Computed properties of Cd2SnGeP4 (I-4)

The starting structure is a calculated one from the Open Quantum Materials Database.

How was it computed?
VASP relaxed the cell in r2SCAN, with PBE PAW potentials (P, Ge_d, Cd, Sn_d), a 500 eV cutoff, Gaussian smearing of 0.02 eV. That geometry also served for the hybrid HSE06 (VASP). A copy was also relaxed with PBEsol (Quantum ESPRESSO).

Computing times, on virtual CPUs of a shared Intel Xeon server
Method | k-points | One run
r2SCAN (VASP) | 6×6×6 | not given
r2SCAN (GPAW) | 6×6×6 | 12 min on 8 CPUs
PBEsol (Quantum ESPRESSO) | 6×6×6 | not given
MS0 (VASP) | 6×6×6 | not given
HSE06 (VASP) | 4×4×4 | not given
One run is the wall time to compute the 8-atom cell from scratch, at fixed geometry with those k-points, plus any analysis of its bands, orbitals and charges, which differs between methods.

The formation energy's elemental references include orthorhombic P.

What does the calculation predict?
Property | Method and value
Band gap (eV) | r2SCAN gives 1.01, HSE06 gives 1.43, PBEsol gives 0.61
Formation energy (eV/atom) | r2SCAN gives −0.162, PBEsol gives −0.089
Volume per atom (Å³) | r2SCAN gives 23.98, PBEsol gives 23.47
Harmonic-mean electron mass (m_e) | r2SCAN gives 0.085
Harmonic-mean hole mass (m_e) | r2SCAN gives 0.19

In r2SCAN the gap is direct; the valence edge is mainly P p.

What is known of its stability?
At 0 K, the machine-learned potential PET-MAD-S 1.6 finds no imaginary vibration in a supercell of 64 atoms.

Where are the atoms?
data_Cd2SnGeP4
_symmetry_space_group_name_H-M 'I-4'
_symmetry_Int_Tables_number 82
_cell_length_a 5.845
_cell_length_b 5.845
_cell_length_c 11.229
_cell_angle_alpha 90
_cell_angle_beta 90
_cell_angle_gamma 90
loop_
_atom_site_label
_atom_site_fract_x
_atom_site_fract_y
_atom_site_fract_z
P1 0.2288 0.2648 0.3692
Ge1 0 0.5 0.25
Cd1 0 0 0
Cd2 0.5 0 0.25
Sn1 0 0 0.5

Cd has 4 P at 2.56 to 2.59 Å; Sn has 4 P at 2.52 Å; Ge has 4 P at 2.34 Å.